Crystal record: Sr2CoAlO5 (Ima2)

The starting structure is that of Sr2MnGaO5 (Ima2), with Mn replaced by Co, and Ga replaced by Al.

VASP relaxed the atoms and the lattice in PBE+U, with PBE PAW potentials (O, Al, Co, Sr_sv), a 520 eV cutoff, Gaussian smearing of 0.05 eV, U = 3.32 eV on Co d and 4×4×4 k-points along the computed cell's own vectors. r2SCAN was run once at that geometry, with no U, from the same starting spins. The spins are collinear and spin–orbit coupling is left out, so no moment has an orbital part. An atom's moment is the part within a sphere round it, so the atoms' moments needn't add up to the cell's. In a test, such moments on V to Ni lay typically 0.2 to 0.4 μB from measured ordered moments. In a test, a search of spin orders like the one below ended with antiparallel spins for three in four known antiferromagnets, and with parallel ones for seven in eight ferromagnets.

Computing times, on virtual CPUs of a shared server
Method | k-points | Work | Runs | Total CPU time
PBE+U (VASP) | 4×4×4 | 1 cell of 18 atoms, relaxed | 28 | 16 h
r2SCAN (VASP) | 4×4×4 | 1 cell of 18 atoms, fixed geometry | 1 | 39 min
A total includes any relaxation, mostly from another method's geometry, and further runs for band edges, spin states, other properties or references, whose cells and meshes can differ.

The PBE+U formation energy is against the pure elements, each relaxed by the same method but with no U on Co. It includes the fitted corrections of Wang et al. (2021) that the Materials Project uses: −0.687 eV for each O and −1.638 eV for each Co. In a test on known compounds, such values lay typically 0.05 eV per atom from measured enthalpies, and over 0.18 in one case of ten. It doesn't show whether the crystal is stable against other compounds.

Net spin moment of the 18-atom cell: PBE+U gives 0.00 μB, r2SCAN gives 0.01 μB
Formation energy: PBE+U gives −2.762 eV/atom
Volume: PBE+U gives 13.33 Å³ per atom

In PBE+U the state given has antiparallel spins that cancel, and a gap at the computed k-points. Its spins started with sizes of 4 μB on Co. The crystal was first relaxed from a start with parallel spins, and one other pattern of signs was then tried at that geometry. That lay 88 meV per atom of Co below the first state, so it was relaxed in its turn and is the one given. The first had parallel spins, with a net moment of 6.63 μB for this cell. An order that wasn't tried may lie lower. The relaxation kept the symmetry of the atoms and their starting spins. Any distortions of under 0.02 Å were then averaged out.

The crystal is orthorhombic (Ima2). Its 18-atom cell in fractional coordinates:
a, b, c = 5.434, 5.772, 8.617 Å; α, β, γ = 70.43°, 71.62°, 90°
O 0.1653 0.2061 0.7049
O 0.8702 0.7939 0.2951
O 0.3702 0.411 0.2951
O 0.6653 0.589 0.7049
O 0.2353 0.2439 0.0175
O 0.2528 0.7561 0.9825
O 0.7528 0.7614 0.9825
O 0.7353 0.2386 0.0175
O 0.4033 0.916 0.5
O 0.9033 0.084 0.5
Al 0.2194 0.1732 0.5
Al 0.7194 0.8268 0.5
Co 0.0098 0 0
Co 0.5098 0.5 0
Sr 0.6108 0.1341 0.7753
Sr 0.3861 0.8659 0.2247
Sr 0.8861 0.4094 0.2247
Sr 0.1108 0.5906 0.7753

Spin moments in μB, in the same order of atoms:
PBE+U: 0.06 0.06 −0.06 −0.06 0.06 0.06 −0.06 −0.06 0.00 0.00 0.00 0.00 2.94 −2.94 0.00 0.00 0.00 0.00
r2SCAN: 0.06 0.06 −0.06 −0.06 0.08 0.08 −0.08 −0.08 0.00 0.00 0.00 0.00 2.87 −2.87 0.00 0.00 0.00 0.00